MnRuCo3Ni3 (Amm2)

This crystal was derived from MnFeCo3Ni3 (Amm2; itself made from MnNi3 by substitution) by replacing Fe by Ru.

How was it computed?
Structure relaxed by PBEsol in the program VASP. Also run on that structure: r2SCAN (VASP). Relaxed separately: the machine-learned potential PET-OMat-S.

Computing times, on virtual CPUs of a shared AMD EPYC server
Method | k-points | One run
PBEsol (VASP) | 10×7×7 | 3.7 min on 12 CPUs
r2SCAN (VASP) | 10×7×7 | 6 min on 16 CPUs
PET-OMat-S | n/a | under 1 s on 1 CPU
One run is the wall time to compute the 8-atom cell from scratch, at fixed geometry with those k-points, plus any analysis of its bands, orbitals and charges, which differs between methods.

The formation energy's elemental references include antiferromagnetic fcc Mn. The density of states is a broadened average over interpolated bands, and can be 20% or more from the value at the Fermi level itself. The spins were started parallel, and another order may lie lower.

Where are the atoms?
The crystal is orthorhombic (Amm2). Its primitive cell in extended XYZ format, in Å:
8
Lattice="3.5666 0 0 0 3.4978 3.4885 0 -3.4978 3.4885" pbc="T T T"
Mn 0 0 3.479
Ru 0 0 0.03
Co 0 -1.742 1.755
Co 1.783 0 1.721
Co 0 1.742 1.755
Ni 1.783 0 5.229
Ni 1.783 -1.736 3.481
Ni 1.783 1.736 3.481

What does the calculation predict?
Property | PBEsol | PET-OMat-S | r2SCAN
Formation energy (eV/atom) | 0.067 | 0.051 | n/a
Spin moment per atom (μB) | 1.00 | n/a | 1.49
Volume per atom (Å³) | 10.88 | 11.47 | n/a
Bulk modulus (GPa) | n/a | 160 | n/a
Density of states at E_F (states/eV per atom) | 1.31 | n/a | 0.88

It has no band gap in PBEsol, and the states at the Fermi level are mainly Co d and Ni d.

What is known of its stability?
At 0 K, PET-OMat-S finds no imaginary vibration in a supercell of 64 atoms. In PBEsol it is unstable against its elements.